Relaxed structures: Si2CGe

A uniaxial stress strained Si2CGe along [0001]. Positive strain is tensile. Indices refer to the conventional cell of the ordered crystal (P3m1). The atoms and the rest of the lattice relaxed, so that the only stress is the imposed one.

Si2CGe (P3m1), relaxed in LAK (VASP):
{"group": "P3m1", "cell": {"a": 3.494, "c": 5.923}, "sites": [["C", "1b", "1/3", "2/3", 0.8706], ["Ge", "1c", "2/3", "1/3", 0.3689], ["Si", "1b", "1/3", "2/3", 0.5453], ["Si", "1c", "2/3", "1/3", 0.9652]]}

Si2CGe (P3m1), -1.2% uniaxial strain along [0001], relaxed in r2SCAN (VASP):
{"group": "P3m1", "cell": {"a": 3.459, "c": 5.826}, "sites": [["C", "1b", "1/3", "2/3", 0.8731], ["Ge", "1c", "2/3", "1/3", 0.3667], ["Si", "1b", "1/3", "2/3", 0.5465], ["Si", "1c", "2/3", "1/3", 0.9637]]}

Si2CGe (P3m1), -1.2% uniaxial strain along [0001], relaxed in PBEsol (GPAW):
{"group": "P3m1", "cell": {"a": 3.432, "c": 5.897}, "sites": [["C", "1b", "1/3", "2/3", 0.8755], ["Ge", "1c", "2/3", "1/3", 0.3619], ["Si", "1b", "1/3", "2/3", 0.5527], ["Si", "1c", "2/3", "1/3", 0.9599]]}

Si2CGe (P3m1), -1.2% uniaxial strain along [0001], relaxed in LAK (VASP):
{"group": "P3m1", "cell": {"a": 3.501, "c": 5.852}, "sites": [["C", "1b", "1/3", "2/3", 0.8715], ["Ge", "1c", "2/3", "1/3", 0.3692], ["Si", "1b", "1/3", "2/3", 0.5444], ["Si", "1c", "2/3", "1/3", 0.9649]]}

Si2CGe (P3m1), -1.2% uniaxial strain along [0001], relaxed in LDA (CP2K):
{"group": "P3m1", "cell": {"a": 3.408, "c": 5.787}, "sites": [["C", "1b", "1/3", "2/3", 0.8741], ["Ge", "1c", "2/3", "1/3", 0.3653], ["Si", "1b", "1/3", "2/3", 0.5483], ["Si", "1c", "2/3", "1/3", 0.9623]]}

Si2CGe (P3m1), -2.4% uniaxial strain along [0001], relaxed in r2SCAN (VASP):
{"group": "P3m1", "cell": {"a": 3.468, "c": 5.755}, "sites": [["C", "1b", "1/3", "2/3", 0.8741], ["Ge", "1c", "2/3", "1/3", 0.3673], ["Si", "1b", "1/3", "2/3", 0.5454], ["Si", "1c", "2/3", "1/3", 0.9631]]}

Si2CGe (P3m1), -2.4% uniaxial strain along [0001], relaxed in PBEsol (GPAW):
{"group": "P3m1", "cell": {"a": 3.446, "c": 5.826}, "sites": [["C", "1b", "1/3", "2/3", 0.8765], ["Ge", "1c", "2/3", "1/3", 0.3629], ["Si", "1b", "1/3", "2/3", 0.5513], ["Si", "1c", "2/3", "1/3", 0.9592]]}

Si2CGe (P3m1), -2.4% uniaxial strain along [0001], relaxed in LAK (VASP):
{"group": "P3m1", "cell": {"a": 3.508, "c": 5.781}, "sites": [["C", "1b", "1/3", "2/3", 0.8725], ["Ge", "1c", "2/3", "1/3", 0.3697], ["Si", "1b", "1/3", "2/3", 0.5435], ["Si", "1c", "2/3", "1/3", 0.9644]]}

Si2CGe (P3m1), -2.4% uniaxial strain along [0001], relaxed in LDA (CP2K):
{"group": "P3m1", "cell": {"a": 3.417, "c": 5.716}, "sites": [["C", "1b", "1/3", "2/3", 0.8751], ["Ge", "1c", "2/3", "1/3", 0.3659], ["Si", "1b", "1/3", "2/3", 0.5473], ["Si", "1c", "2/3", "1/3", 0.9617]]}

Si2CGe (P3m1), -3.6% uniaxial strain along [0001], relaxed in r2SCAN (VASP):
{"group": "P3m1", "cell": {"a": 3.476, "c": 5.685}, "sites": [["C", "1b", "1/3", "2/3", 0.8753], ["Ge", "1c", "2/3", "1/3", 0.3679], ["Si", "1b", "1/3", "2/3", 0.5444], ["Si", "1c", "2/3", "1/3", 0.9624]]}

Si2CGe (P3m1), -3.6% uniaxial strain along [0001], relaxed in PBEsol (GPAW):
{"group": "P3m1", "cell": {"a": 3.457, "c": 5.754}, "sites": [["C", "1b", "1/3", "2/3", 0.8777], ["Ge", "1c", "2/3", "1/3", 0.3637], ["Si", "1b", "1/3", "2/3", 0.5501], ["Si", "1c", "2/3", "1/3", 0.9584]]}

Si2CGe (P3m1), -3.6% uniaxial strain along [0001], relaxed in LAK (VASP):
{"group": "P3m1", "cell": {"a": 3.516, "c": 5.71}, "sites": [["C", "1b", "1/3", "2/3", 0.8734], ["Ge", "1c", "2/3", "1/3", 0.3706], ["Si", "1b", "1/3", "2/3", 0.5424], ["Si", "1c", "2/3", "1/3", 0.9636]]}

Si2CGe (P3m1), -3.6% uniaxial strain along [0001], relaxed in LDA (CP2K):
{"group": "P3m1", "cell": {"a": 3.426, "c": 5.646}, "sites": [["C", "1b", "1/3", "2/3", 0.8763], ["Ge", "1c", "2/3", "1/3", 0.3666], ["Si", "1b", "1/3", "2/3", 0.5461], ["Si", "1c", "2/3", "1/3", 0.961]]}

Si2CGe (P3m1), -3.6% uniaxial strain along [0001], other dimensions held, relaxed in r2SCAN (VASP):
{"group": "P3m1", "cell": {"a": 3.451, "c": 5.685}, "sites": [["C", "1b", "1/3", "2/3", 0.8757], ["Ge", "1c", "2/3", "1/3", 0.3668], ["Si", "1b", "1/3", "2/3", 0.5454], ["Si", "1c", "2/3", "1/3", 0.9621]]}

Si2CGe (P3m1), -3.6% uniaxial strain along [0001], other dimensions held, relaxed in PBEsol (GPAW):
{"group": "P3m1", "cell": {"a": 3.415, "c": 5.754}, "sites": [["C", "1b", "1/3", "2/3", 0.8784], ["Ge", "1c", "2/3", "1/3", 0.3616], ["Si", "1b", "1/3", "2/3", 0.552], ["Si", "1c", "2/3", "1/3", 0.958]]}

Si2CGe (P3m1), -3.6% uniaxial strain along [0001], other dimensions held, relaxed in LAK (VASP):
{"group": "P3m1", "cell": {"a": 3.495, "c": 5.71}, "sites": [["C", "1b", "1/3", "2/3", 0.8738], ["Ge", "1c", "2/3", "1/3", 0.3695], ["Si", "1b", "1/3", "2/3", 0.5433], ["Si", "1c", "2/3", "1/3", 0.9633]]}

Si2CGe (P3m1), -3.6% uniaxial strain along [0001], other dimensions held, relaxed in LDA (CP2K):
{"group": "P3m1", "cell": {"a": 3.397, "c": 5.646}, "sites": [["C", "1b", "1/3", "2/3", 0.8767], ["Ge", "1c", "2/3", "1/3", 0.3652], ["Si", "1b", "1/3", "2/3", 0.5474], ["Si", "1c", "2/3", "1/3", 0.9607]]}
